Relaxed structures: SiC

The amount of Cd in SiC was varied, by putting it in place of one Si atom (site 3 of 7) in cells of 42 and 14 atoms. In each cell the atoms and the lattice relaxed.

Cd substituting for Si (site 3 of 7) in SiC (R3m), 4.76% Cd, spin-polarized, relaxed in r2SCAN:
42
Lattice="4.6521 -2.6859 0.001 4.6524 2.6864 0.0005 -1.5478 0.8936 17.7812" pbc="T T T"
C 1.566 -0.887 0.581
C 4.653 -0.912 0.581
C 3.085 1.801 0.582
Si 1.563 -0.888 2.484
Si 4.652 -0.909 2.485
Si 3.088 1.799 2.485
C 4.651 0.897 2.894
C 3.101 -1.79 3.157
C 1.55 0.895 3.157
Si 3.103 -1.791 5.075
Si 1.552 0.894 5.074
Cd 4.654 0.894 5.072
C 4.654 -1.153 5.829
C 1.775 -0.767 5.828
C 2.88 1.919 5.829
Si 1.571 -0.886 7.676
Si 4.654 -0.917 7.677
Si 3.086 1.8 7.678
C 3.118 0.007 8.306
C 6.191 0.007 8.307
C 4.655 2.669 8.306
Si 3.109 0.002 10.196
Si 6.2 0.002 10.197
Si 4.654 2.679 10.196
C 3.103 -1.791 10.817
C 1.552 0.894 10.817
C 4.655 0.894 10.829
Si 3.104 -1.791 12.709
Si 1.552 0.894 12.709
Si 4.655 0.894 12.712
C 1.553 -0.897 13.331
C 4.654 -0.896 13.331
C 3.104 1.789 13.325
Si 1.555 -0.896 15.226
Si 4.655 -0.899 15.227
Si 3.102 1.791 15.22
C 4.651 0.896 15.848
C 1.556 0.896 15.854
C 7.756 0.891 15.855
Si 1.56 0.898 17.745
Si 4.648 0.898 17.742
Si 3.104 3.573 17.745

Cd substituting for Si (site 3 of 7) in SiC (R3m), 14.3% Cd, relaxed in r2SCAN:
14
Lattice="-3.0863 0 0 1.5431 -2.6728 0 1.5431 0.8909 18.7199" pbc="T T T"
C -1.543 -0.891 0.388
Si -1.543 -0.891 2.302
C 0 -1.782 2.878
Cd 0 -1.782 5.075
C -1.543 -0.891 6.542
Si -1.543 -0.891 8.406
C 0 0 9.038
Si 0 0 10.939
C 0 -1.782 11.554
Si 0 -1.782 13.453
C 1.543 -0.891 14.065
Si 1.543 -0.891 15.97
C 0 -1.782 16.59
Si 0 -1.782 18.492

Cd substituting for Si (site 3 of 7) in SiC (R3m), 14.3% Cd, relaxed in PBEsol:
14
Lattice="-3.0846 0 0 1.5423 -2.6713 0 1.5423 0.8904 18.6671" pbc="T T T"
C -1.542 -0.89 0.4
Si -1.542 -0.89 2.311
C 0 -1.781 2.892
Cd 0 -1.781 5.07
C -1.542 -0.89 6.5
Si -1.542 -0.89 8.365
C 0 0 8.998
Si 0 0 10.898
C 0 -1.781 11.513
Si 0 -1.781 13.412
C 1.542 -0.89 14.024
Si 1.542 -0.89 15.929
C 0 -1.781 16.548
Si 0 -1.781 18.45

Cd substituting for Si (site 3 of 7) in SiC (R3m), 14.3% Cd, relaxed in r2SCAN+rVV10:
14
Lattice="-3.0823 0 0 1.5412 -2.6694 0 1.5412 0.8898 18.6954" pbc="T T T"
C -1.541 -0.89 0.39
Si -1.541 -0.89 2.302
C 0 -1.78 2.877
Cd 0 -1.78 5.068
C -1.541 -0.89 6.529
Si -1.541 -0.89 8.392
C 0 0 9.024
Si 0 0 10.923
C 0 -1.78 11.538
Si 0 -1.78 13.435
C 1.541 -0.89 14.047
Si 1.541 -0.89 15.95
C 0 -1.78 16.57
Si 0 -1.78 18.469
